Relaxed structures: CuGaO2

One point defect at a time was put into CuGaO2: Cu vacancy; Ga-on-Cu antisite; Cu-on-Ga antisite. The perfect cell has 32 atoms. Its lattice was held, and the atoms relaxed.

A neutral Cu-on-Ga antisite in CuGaO2 (P63/mmc), 32-atom cell, spin-polarized, relaxed in PBEsol (Quantum ESPRESSO):
{"group": "P-3m1", "cell": {"a": 5.939, "c": 11.422}, "sites": [["Cu", "1a", 0, 0, 0], ["Cu", "2d", "1/3", "2/3", 0.7499], ["Cu", "6i", 0.1712, 0.3424, 0.249], ["Ga", "1b", 0, 0, 0.5], ["Ga", "3e", 0, 0.5, 0], ["Ga", "3f", 0, 0.5, 0.5], ["O", "2d", "1/3", "2/3", 0.5885], ["O", "2d", "1/3", "2/3", 0.91], ["O", "6i", 0.1667, 0.3334, 0.4109], ["O", "6i", 0.1698, 0.3396, 0.0897]]}
